Relaxed structures: Hf2Ti3N5

A uniaxial stress strained Hf2Ti3N5 along [100]. Positive strain is tensile. Indices refer to the conventional cell of the ordered crystal (I4/mmm). On the cubic axes of the simpler crystal in which Ti and Hf aren't told apart, [100] is of the type <110>. The atoms and the rest of the lattice relaxed, so that the only stress is the imposed one.

Hf2Ti3N5 (I4/mmm), +0.75% uniaxial strain along [100], relaxed in PBEsol (VASP):
{"group": "Immm", "cell": {"a": 3.068, "b": 3.1, "c": 21.62}, "sites": [["Hf", "4j", 0, 0.5, 0.3046], ["N", "2d", 0, 0.5, 0], ["N", "4j", 0, 0.5, 0.1977], ["N", "4j", 0, 0.5, 0.404], ["Ti", "2b", 0, 0.5, 0.5], ["Ti", "4j", 0, 0.5, 0.0941]]}

Hf2Ti3N5 (I4/mmm), +1.5% uniaxial strain along [100], relaxed in PBEsol (VASP):
{"group": "Immm", "cell": {"a": 3.059, "b": 3.123, "c": 21.6}, "sites": [["Hf", "4j", 0, 0.5, 0.3046], ["N", "2d", 0, 0.5, 0], ["N", "4j", 0, 0.5, 0.1977], ["N", "4j", 0, 0.5, 0.404], ["Ti", "2b", 0, 0.5, 0.5], ["Ti", "4j", 0, 0.5, 0.0941]]}

Hf2Ti3N5 (I4/mmm), +2.25% uniaxial strain along [100], relaxed in PBEsol (VASP):
{"group": "Immm", "cell": {"a": 3.051, "b": 3.146, "c": 21.579}, "sites": [["Hf", "4j", 0, 0.5, 0.3045], ["N", "2d", 0, 0.5, 0], ["N", "4j", 0, 0.5, 0.1976], ["N", "4j", 0, 0.5, 0.404], ["Ti", "2b", 0, 0.5, 0.5], ["Ti", "4j", 0, 0.5, 0.0942]]}

Hf2Ti3N5 (I4/mmm), +2.25% uniaxial strain along [100], other dimensions held, relaxed in PBEsol (VASP):
{"group": "Immm", "cell": {"a": 3.076, "b": 3.146, "c": 21.639}, "sites": [["Hf", "4j", 0, 0.5, 0.3047], ["N", "2d", 0, 0.5, 0], ["N", "4j", 0, 0.5, 0.1976], ["N", "4j", 0, 0.5, 0.404], ["Ti", "2b", 0, 0.5, 0.5], ["Ti", "4j", 0, 0.5, 0.094]]}
